Relaxed structures: SnTiS2Se2

In SnTiS2Se2, every Sn atom was replaced by Ge, Zr, Hf or Pb. Each began in the structure of SnTiS2Se2, and the atoms and the lattice relaxed within its symmetry.

SnTiS2Se2 (P3m1), relaxed in LDA (VASP):
{"group": "P3m1", "cell": {"a": 3.574, "c": 23.086}, "sites": [["S", "1a", 0, 0, 0.0067], ["S", "1b", "1/3", "2/3", 0.6256], ["S", "1c", "2/3", "1/3", 0.3686], ["S", "1c", "2/3", "1/3", 0.884], ["Se", "1a", 0, 0, 0.2477], ["Se", "1a", 0, 0, 0.4886], ["Se", "1a", 0, 0, 0.7473], ["Se", "1b", "1/3", "2/3", 0.1273], ["Sn", "1b", "1/3", "2/3", 0.8189], ["Sn", "1c", "2/3", "1/3", 0.5604], ["Ti", "1b", "1/3", "2/3", 0.3145], ["Ti", "1c", "2/3", "1/3", 0.0605]]}

GeTiS2Se2 (P3m1), relaxed in rVV10 (our DFT code):
{"group": "P3m1", "cell": {"a": 3.548, "c": 23.92}, "sites": [["Ge", "1b", "1/3", "2/3", 0.8147], ["Ge", "1c", "2/3", "1/3", 0.5661], ["S", "1a", 0, 0, 0.9987], ["S", "1b", "1/3", "2/3", 0.6248], ["S", "1c", "2/3", "1/3", 0.3753], ["S", "1c", "2/3", "1/3", 0.8733], ["Se", "1a", 0, 0, 0.2523], ["Se", "1a", 0, 0, 0.5008], ["Se", "1a", 0, 0, 0.7486], ["Se", "1b", "1/3", "2/3", 0.1215], ["Ti", "1b", "1/3", "2/3", 0.3203], ["Ti", "1c", "2/3", "1/3", 0.0536]]}

GeTiS2Se2 (P3m1), relaxed in LDA (VASP):
{"group": "P3m1", "cell": {"a": 3.439, "c": 22.996}, "sites": [["Ge", "1b", "1/3", "2/3", 0.8144], ["Ge", "1c", "2/3", "1/3", 0.5648], ["S", "1a", 0, 0, 0.9983], ["S", "1b", "1/3", "2/3", 0.6249], ["S", "1c", "2/3", "1/3", 0.3773], ["S", "1c", "2/3", "1/3", 0.8744], ["Se", "1a", 0, 0, 0.2506], ["Se", "1a", 0, 0, 0.4981], ["Se", "1a", 0, 0, 0.7469], ["Se", "1b", "1/3", "2/3", 0.1248], ["Ti", "1b", "1/3", "2/3", 0.32], ["Ti", "1c", "2/3", "1/3", 0.0556]]}

ZrTiS2Se2 (P3m1), relaxed in r2SCAN+rVV10 (our DFT code):
{"group": "P3m1", "cell": {"a": 3.618, "c": 24.165}, "sites": [["S", "1a", 0, 0, 0.0053], ["S", "1b", "1/3", "2/3", 0.6234], ["S", "1c", "2/3", "1/3", 0.3671], ["S", "1c", "2/3", "1/3", 0.8796], ["Se", "1a", 0, 0, 0.2511], ["Se", "1a", 0, 0, 0.4948], ["Se", "1a", 0, 0, 0.751], ["Se", "1b", "1/3", "2/3", 0.1214], ["Ti", "1b", "1/3", "2/3", 0.3149], ["Ti", "1c", "2/3", "1/3", 0.0578], ["Zr", "1b", "1/3", "2/3", 0.82], ["Zr", "1c", "2/3", "1/3", 0.5638]]}

ZrTiS2Se2 (P3m1), relaxed in rVV10 (our DFT code):
{"group": "P3m1", "cell": {"a": 3.65, "c": 24.098}, "sites": [["S", "1a", 0, 0, 0.0043], ["S", "1b", "1/3", "2/3", 0.6244], ["S", "1c", "2/3", "1/3", 0.3679], ["S", "1c", "2/3", "1/3", 0.8808], ["Se", "1a", 0, 0, 0.2496], ["Se", "1a", 0, 0, 0.4935], ["Se", "1a", 0, 0, 0.75], ["Se", "1b", "1/3", "2/3", 0.1225], ["Ti", "1b", "1/3", "2/3", 0.3154], ["Ti", "1c", "2/3", "1/3", 0.0569], ["Zr", "1b", "1/3", "2/3", 0.8206], ["Zr", "1c", "2/3", "1/3", 0.5641]]}

ZrTiS2Se2 (P3m1), relaxed in LDA (VASP):
{"group": "P3m1", "cell": {"a": 3.526, "c": 23.327}, "sites": [["S", "1a", 0, 0, 0.0042], ["S", "1b", "1/3", "2/3", 0.6259], ["S", "1c", "2/3", "1/3", 0.3684], ["S", "1c", "2/3", "1/3", 0.8833], ["Se", "1a", 0, 0, 0.2469], ["Se", "1a", 0, 0, 0.4905], ["Se", "1a", 0, 0, 0.7481], ["Se", "1b", "1/3", "2/3", 0.1257], ["Ti", "1b", "1/3", "2/3", 0.314], ["Ti", "1c", "2/3", "1/3", 0.0589], ["Zr", "1b", "1/3", "2/3", 0.8208], ["Zr", "1c", "2/3", "1/3", 0.5633]]}

HfTiS2Se2 (P3m1), relaxed in r2SCAN+rVV10 (our DFT code):
{"group": "P3m1", "cell": {"a": 3.597, "c": 24.211}, "sites": [["Hf", "1b", "1/3", "2/3", 0.8195], ["Hf", "1c", "2/3", "1/3", 0.5637], ["S", "1a", 0, 0, 0.0049], ["S", "1b", "1/3", "2/3", 0.6227], ["S", "1c", "2/3", "1/3", 0.3679], ["S", "1c", "2/3", "1/3", 0.8784], ["Se", "1a", 0, 0, 0.2513], ["Se", "1a", 0, 0, 0.4958], ["Se", "1a", 0, 0, 0.7515], ["Se", "1b", "1/3", "2/3", 0.1214], ["Ti", "1b", "1/3", "2/3", 0.3153], ["Ti", "1c", "2/3", "1/3", 0.0576]]}

HfTiS2Se2 (P3m1), relaxed in rVV10 (our DFT code):
{"group": "P3m1", "cell": {"a": 3.633, "c": 24.142}, "sites": [["Hf", "1b", "1/3", "2/3", 0.8199], ["Hf", "1c", "2/3", "1/3", 0.5641], ["S", "1a", 0, 0, 0.0039], ["S", "1b", "1/3", "2/3", 0.6238], ["S", "1c", "2/3", "1/3", 0.3687], ["S", "1c", "2/3", "1/3", 0.8796], ["Se", "1a", 0, 0, 0.25], ["Se", "1a", 0, 0, 0.4945], ["Se", "1a", 0, 0, 0.7503], ["Se", "1b", "1/3", "2/3", 0.1226], ["Ti", "1b", "1/3", "2/3", 0.3159], ["Ti", "1c", "2/3", "1/3", 0.0568]]}

HfTiS2Se2 (P3m1), relaxed in LDA (VASP):
{"group": "P3m1", "cell": {"a": 3.508, "c": 23.437}, "sites": [["Hf", "1b", "1/3", "2/3", 0.8201], ["Hf", "1c", "2/3", "1/3", 0.5635], ["S", "1a", 0, 0, 0.0032], ["S", "1b", "1/3", "2/3", 0.625], ["S", "1c", "2/3", "1/3", 0.3696], ["S", "1c", "2/3", "1/3", 0.8814], ["Se", "1a", 0, 0, 0.2478], ["Se", "1a", 0, 0, 0.4923], ["Se", "1a", 0, 0, 0.7488], ["Se", "1b", "1/3", "2/3", 0.125], ["Ti", "1b", "1/3", "2/3", 0.3149], ["Ti", "1c", "2/3", "1/3", 0.0583]]}

PbTiS2Se2 (P3m1), relaxed in r2SCAN+rVV10 (our DFT code):
{"group": "P3m1", "cell": {"a": 3.688, "c": 23.969}, "sites": [["Pb", "1b", "1/3", "2/3", 0.818], ["Pb", "1c", "2/3", "1/3", 0.5626], ["S", "1a", 0, 0, 0.0084], ["S", "1b", "1/3", "2/3", 0.629], ["S", "1c", "2/3", "1/3", 0.3657], ["S", "1c", "2/3", "1/3", 0.884], ["Se", "1a", 0, 0, 0.2513], ["Se", "1a", 0, 0, 0.4898], ["Se", "1a", 0, 0, 0.7446], ["Se", "1b", "1/3", "2/3", 0.1227], ["Ti", "1b", "1/3", "2/3", 0.3144], ["Ti", "1c", "2/3", "1/3", 0.0595]]}

PbTiS2Se2 (P3m1), relaxed in rVV10 (our DFT code):
{"group": "P3m1", "cell": {"a": 3.757, "c": 23.514}, "sites": [["Pb", "1b", "1/3", "2/3", 0.8172], ["Pb", "1c", "2/3", "1/3", 0.5655], ["S", "1a", 0, 0, 0.0071], ["S", "1b", "1/3", "2/3", 0.6363], ["S", "1c", "2/3", "1/3", 0.3663], ["S", "1c", "2/3", "1/3", 0.8861], ["Se", "1a", 0, 0, 0.2492], ["Se", "1a", 0, 0, 0.4885], ["Se", "1a", 0, 0, 0.7372], ["Se", "1b", "1/3", "2/3", 0.1238], ["Ti", "1b", "1/3", "2/3", 0.3148], ["Ti", "1c", "2/3", "1/3", 0.058]]}

PbTiS2Se2 (P3m1), relaxed in LDA (VASP):
{"group": "P3m1", "cell": {"a": 3.641, "c": 22.544}, "sites": [["Pb", "1b", "1/3", "2/3", 0.8161], ["Pb", "1c", "2/3", "1/3", 0.565], ["S", "1a", 0, 0, 0.0062], ["S", "1b", "1/3", "2/3", 0.6387], ["S", "1c", "2/3", "1/3", 0.3685], ["S", "1c", "2/3", "1/3", 0.8874], ["Se", "1a", 0, 0, 0.2475], ["Se", "1a", 0, 0, 0.4864], ["Se", "1a", 0, 0, 0.7339], ["Se", "1b", "1/3", "2/3", 0.1265], ["Ti", "1b", "1/3", "2/3", 0.3146], ["Ti", "1c", "2/3", "1/3", 0.0592]]}

PbTiS2Se2 (P3m1), held on the lattice of SnTiS2Se2, relaxed in r2SCAN+rVV10 (our DFT code):
{"group": "P3m1", "cell": {"a": 3.626, "c": 24.205}, "sites": [["Pb", "1b", "1/3", "2/3", 0.8182], ["Pb", "1c", "2/3", "1/3", 0.5623], ["S", "1a", 0, 0, 0.0077], ["S", "1b", "1/3", "2/3", 0.629], ["S", "1c", "2/3", "1/3", 0.3666], ["S", "1c", "2/3", "1/3", 0.8845], ["Se", "1a", 0, 0, 0.2511], ["Se", "1a", 0, 0, 0.4891], ["Se", "1a", 0, 0, 0.7441], ["Se", "1b", "1/3", "2/3", 0.1232], ["Ti", "1b", "1/3", "2/3", 0.3145], ["Ti", "1c", "2/3", "1/3", 0.0597]]}

PbTiS2Se2 (P3m1), held on the lattice of SnTiS2Se2, relaxed in rVV10 (our DFT code):
{"group": "P3m1", "cell": {"a": 3.686, "c": 23.944}, "sites": [["Pb", "1b", "1/3", "2/3", 0.8177], ["Pb", "1c", "2/3", "1/3", 0.5649], ["S", "1a", 0, 0, 0.0068], ["S", "1b", "1/3", "2/3", 0.6353], ["S", "1c", "2/3", "1/3", 0.367], ["S", "1c", "2/3", "1/3", 0.8863], ["Se", "1a", 0, 0, 0.2493], ["Se", "1a", 0, 0, 0.4876], ["Se", "1a", 0, 0, 0.7375], ["Se", "1b", "1/3", "2/3", 0.1242], ["Ti", "1b", "1/3", "2/3", 0.3148], ["Ti", "1c", "2/3", "1/3", 0.0586]]}

PbTiS2Se2 (P3m1), held on the lattice of SnTiS2Se2, relaxed in LDA (VASP):
{"group": "P3m1", "cell": {"a": 3.575, "c": 23.084}, "sites": [["Pb", "1b", "1/3", "2/3", 0.8153], ["Pb", "1c", "2/3", "1/3", 0.5646], ["S", "1a", 0, 0, 0.0061], ["S", "1b", "1/3", "2/3", 0.638], ["S", "1c", "2/3", "1/3", 0.3698], ["S", "1c", "2/3", "1/3", 0.8861], ["Se", "1a", 0, 0, 0.2487], ["Se", "1a", 0, 0, 0.4864], ["Se", "1a", 0, 0, 0.7328], ["Se", "1b", "1/3", "2/3", 0.1268], ["Ti", "1b", "1/3", "2/3", 0.3154], ["Ti", "1c", "2/3", "1/3", 0.06]]}
